Computed properties of PbGeH8 (Amm2)

PbGeH8 was modelled from PbSnH8 (Amm2; itself made from SnH4 by substitution) by replacing Sn by Ge.

The geometry is from rev-vdW-DF2 (Quantum ESPRESSO, 50 Ry cutoff) under symmetry constraints. Values from LDA (VASP) follow a separate relaxation.

Computing times, on virtual CPUs of a shared server
Method | k-points | One run
rev-vdW-DF2 (Quantum ESPRESSO) | 6×9×9 | 1.8 min on 4 CPUs
LDA (VASP) | 6×9×9 | not given
r2SCAN (GPAW) | 6×9×9 | not given
One run is the wall time to compute the 10-atom cell from scratch, at fixed geometry with those k-points, plus any analysis of its bands, orbitals and charges, which differs between methods.

A machine-learned potential finds that this structure, once disturbed, distorts and gains at least 23 meV per atom. The density of states is a broadened average over interpolated bands, and can be 20% or more from the value at the Fermi level itself.

Formation energy (eV/atom): rev-vdW-DF2 gives 0.235, LDA gives 0.131
Volume per atom (Å³): rev-vdW-DF2 gives 10.43, LDA gives 9.22
Density of states at E_F (states/eV per atom): rev-vdW-DF2 gives 0.19, LDA gives 0.16

It has no band gap in rev-vdW-DF2, and the states at the Fermi level are mainly Ge p and Pb p.

In rev-vdW-DF2 it is unstable against its elements.

data_PbGeH8
_symmetry_space_group_name_H-M 'Amm2'
_symmetry_Int_Tables_number 38
_cell_length_a 4.516
_cell_length_b 4.112
_cell_length_c 11.236
_cell_angle_alpha 90
_cell_angle_beta 90
_cell_angle_gamma 90
loop_
_atom_site_label
_atom_site_fract_x
_atom_site_fract_y
_atom_site_fract_z
H1 0 0 0.477
H2 0.5 0 0.5156
H3 0 0 0.5452
H4 0.5 0 0.4477
H5 0.2526 0 0.0367
H6 0.2423 0 0.9691
Ge1 0 0 0.2586
Pb1 0.5 0 0.7444